Computed properties of Cs4Au4I7Br5 (Cmm2)

Cs4Au4I7Br5 was derived from CsAuBr3 (I4/mmm) by replacing 58.3% of the Br by I in an ordered pattern.

Structure relaxed by r2SCAN in the program VASP. Also run on that structure: the hybrid B3LYP (Quantum ESPRESSO).

Computing times, on virtual CPUs of a shared Intel Xeon server
Method | k-points | One run
r2SCAN (VASP) | 3×3×2 | not given
r2SCAN (GPAW) | 3×3×2 | 16 min on 8 CPUs
SCAN (VASP) | 3×3×2 | not given
B3LYP (Quantum ESPRESSO) | 2×2×1 | not given
One run is the wall time to compute the 20-atom cell from scratch, at fixed geometry with those k-points, plus any analysis of its bands, orbitals and charges, which differs between methods.

The B3LYP k-mesh misses a band edge, which was reached by a step of 0.29 eV along the r2SCAN bands. Spin-orbit coupling is left out of the properties listed below, though the crystal holds I. The formation energy's elemental references include the Br2 molecule and the I2 molecule.

The crystal is orthorhombic (Cmm2). Its primitive cell in fractional coordinates:
a, b, c = 8.152, 8.152, 11.825 Å; α, β, γ = 90°, 90°, 90.11°
Br 0 0 0.7151
Br 0.2118 0.7882 0.9952
Br 0.7126 0.7126 0.5016
Br 0.7882 0.2118 0.9952
Br 0.2874 0.2874 0.5016
I 0.5 0.5 0.225
I 0.7634 0.2366 0.5025
I 0 0 0.2801
I 0.5 0.5 0.7765
I 0.2617 0.2617 0.0003
I 0.2366 0.7634 0.5025
I 0.7383 0.7383 0.0003
Cs 0 0.5 0.7503
Cs 0.5 0 0.2505
Cs 0.5 0 0.7503
Cs 0 0.5 0.2505
Au 0 0 0.9959
Au 0.5 0.5 0.5022
Au 0 0 0.5035
Au 0.5 0.5 0.0007

Property | Method and value
Band gap (eV) | r2SCAN gives 0.44, B3LYP gives 1.11
Formation energy (eV/atom) | r2SCAN gives −1.057
Volume per atom (Å³) | r2SCAN gives 39.29
Harmonic-mean electron mass (m_e) | r2SCAN gives 0.116

In r2SCAN the gap is direct in this ordered cell; the valence edge is mainly Au d and I p; the conduction edge is mainly I p and Au d. PBEsol in the program GPAW disagrees on the band gap, giving 0.00 eV. Local-orbital PBEsol in the program SIESTA disagrees on the volume per atom, giving 35.59 Å³.

At 0 K, the machine-learned potential PET-MAD-S 1.6 finds no imaginary vibration in a supercell of 80 atoms.